Cubic Y4As3N from first principles

This crystal was built from YN (Fm-3m) by replacing 75% of the N by As in an ordered pattern.

Method
The geometry is from r2SCAN (our DFT code, 500 eV cutoff) under symmetry constraints. Values from PBEsol (our DFT code), the machine-learned potential PET-OMat-S and optB86b-vdW (VASP) follow a separate relaxation.

Computing times, on virtual CPUs of a shared AMD EPYC server
Method | k-points | One run
r2SCAN (our DFT code) | 6×6×6 | 38 s on 1 CPU
r2SCAN (VASP) | 6×6×6 | not given
PBEsol (our DFT code) | 6×6×6 | 20 s on 1 CPU
optB86b-vdW (VASP) | 6×6×6 | not given
HSE06 (our DFT code) | 3×3×3 | 40 s on 1 CPU
HSE12 (our DFT code) | 3×3×3 | 41 s on 1 CPU
HSE06 (VASP) | 3×3×3 | not given
PET-OMat-S | n/a | under 1 s on 1 CPU
One run is the wall time to compute the 8-atom cell from scratch, at fixed geometry with those k-points, plus any analysis of its bands, orbitals and charges, which differs between methods. Semilocal runs correct the energies, forces and stresses of HSE06 (our DFT code), HSE12 (our DFT code) and HSE06 (VASP) for a coarse k-mesh, and a single run's time leaves them out.

A machine-learned potential finds that this structure, once disturbed, distorts and gains at least 142 meV per atom.

Properties
Property | r2SCAN | PBEsol | PET-OMat-S | optB86b-vdW
Formation energy (eV/atom) | −1.565 | −1.360 | −1.324 | −1.405
Volume per atom (Å³) | 22.44 | 21.63 | 22.50 | 22.08
Bulk modulus (GPa) | n/a | 92 | 78 | n/a
Shear modulus (GPa) | n/a | 64 | 55 | n/a
Debye temperature from elasticity (K) | n/a | 395 | 371 | n/a

It has no band gap in r2SCAN.

Stability
At 0 K, r2SCAN finds it unstable, with imaginary vibration at the zone centre (down to 218i cm⁻¹).

Structure
The crystal is cubic (Pm-3m). Its primitive cell in JSON:
{"lattice_angstrom": [[0.0, -5.6416, 0.0], [0.0, 0.0, 5.6416], [-5.6416, 0.0, 0.0]], "species": ["As", "As", "As", "N", "Y", "Y", "Y", "Y"], "fractional": [[0.5, 0.5, 0.5], [0.5, 0.0, 0.0], [0.0, 0.5, 0.0], [0.0, 0.0, 0.5], [0.0, 0.0, 0.0], [0.0, 0.5, 0.5], [0.5, 0.0, 0.5], [0.5, 0.5, 0.0]]}